Relaxed structures: S

Biaxial strain was applied to pure S in the (11-20) plane. Positive strain is tensile. The atoms and the rest of the lattice relaxed, so that the only stress is the imposed one.

S (P3121), +0.8% biaxial strain in the (11-20) plane, relaxed in PBE+D3(BJ) (VASP):
{"group": "C2", "cell": {"a": 7.554, "b": 4.287, "c": 4.446, "beta": 90.0}, "sites": [["S", "2a", 0, 0.8038, 0], ["S", "4c", 0.0969, 0.0981, 0.3337]]}

S (P3121), +1.6% biaxial strain in the (11-20) plane, relaxed in PBE+D3(BJ) (VASP):
{"group": "C2", "cell": {"a": 7.614, "b": 4.248, "c": 4.481, "beta": 90.0}, "sites": [["S", "2a", 0, 0.8033, 0], ["S", "4c", 0.0959, 0.0983, 0.334]]}

S (P3121), +2.4% biaxial strain in the (11-20) plane, relaxed in PBE+D3(BJ) (VASP):
{"group": "C2", "cell": {"a": 7.674, "b": 4.209, "c": 4.517, "beta": 90.0}, "sites": [["S", "2a", 0, 0.8028, 0], ["S", "4c", 0.095, 0.0986, 0.3344]]}

S (P3121), +2.4% biaxial strain in the (11-20) plane, other dimensions held, relaxed in PBE+D3(BJ) (VASP):
{"group": "C2", "cell": {"a": 7.674, "b": 4.327, "c": 4.517, "beta": 90.0}, "sites": [["S", "2a", 0, 0.8075, 0], ["S", "4c", 0.0946, 0.0963, 0.3338]]}
